Computed properties of HfTa2MoC4 (C2/m)

The starting structure is that of TaC (Fm-3m), with 1/4 of the Ta replaced by Hf and 1/4 of the Ta replaced by Mo in one ordered arrangement.

Method
We optimised the atoms and lattice with plane-wave r2SCAN in our DFT code, keeping the symmetry. We then ran the hybrid HSE06 (our DFT code) and the hybrid HSE12+SOC (our DFT code) on the result. For comparison we relaxed it with PBEsol (our DFT code).

Computing times, on virtual CPUs of a shared Intel Xeon server
Method | k-points | One run
r2SCAN (our DFT code) | 12×12×7 | 2.7 min on 2 CPUs
r2SCAN (VASP) | 12×12×7 | not given
PBEsol (our DFT code) | 12×12×7 | 2.5 min on 1 CPU
rMS-RPBEl (VASP) | 12×12×7 | not given
r2SCAN+SOC (our DFT code) | 12×12×7 | 5.4 min on 2 CPUs
HSE06 (our DFT code) | 11×11×7 | 2 min on 8 CPUs
HSE12+SOC (our DFT code) | 11×11×7 | 5.6 min on 16 CPUs
One run is the wall time to compute the 8-atom cell from scratch, at fixed geometry with those k-points, plus any analysis of its bands, orbitals and charges, which differs between methods.

The formation energy's elemental references include diamond-cubic C. HSE06 tends to make a metal's bands too wide and its moments too large, so a GGA is often nearer to measurement. HSE12+SOC tends to make a metal's bands too wide and its moments too large, so a GGA is often nearer to measurement. HSE12 is a refit of the screened hybrid HSE06, with more exact exchange. The density of states is a broadened average over interpolated bands, and can be 20% or more from the value at the Fermi level itself.

Properties
Property | Method and value
Formation energy (eV/atom) | r2SCAN gives −0.651, PBEsol gives −0.592
Volume per atom (Å³) | r2SCAN gives 11.23, PBEsol gives 11.02
Bulk modulus (GPa) | PBEsol gives 319
Density of states at E_F (states/eV per atom) | r2SCAN gives 0.37, HSE06 gives 0.30, PBEsol gives 0.39, HSE12+SOC gives 0.27
Shear modulus (GPa) | PBEsol gives 206
Debye temperature from elasticity (K) | PBEsol gives 593

It has no band gap in r2SCAN, and the states at the Fermi level are mainly Mo d and Ta d. It has none in HSE06 or HSE12+SOC either. The machine-learned potential PET-OMAD-S disagrees on the shear modulus, giving 150 GPa.

Stability
At 0 K, PBEsol finds no imaginary vibration at the zone centre, though the machine-learned potential PET-OMAD-S finds it unstable, with imaginary vibration at the zone centre (down to 73i cm⁻¹).

Structure
The crystal is monoclinic (C2/m). Its primitive cell in extended XYZ format, in Å:
8
Lattice="5.2442 -1.5787 0.0027 5.2442 1.5787 0.0027 -0.9507 0 5.4252" pbc="T T T"
C 6.245 0 2.035
C 3.293 0 3.396
C 0.501 0 4.771
C 9.036 0 0.66
Mo 5.244 0 0.003
Hf -0.475 0 2.713
Ta 2.367 0 1.33
Ta 7.171 0 4.101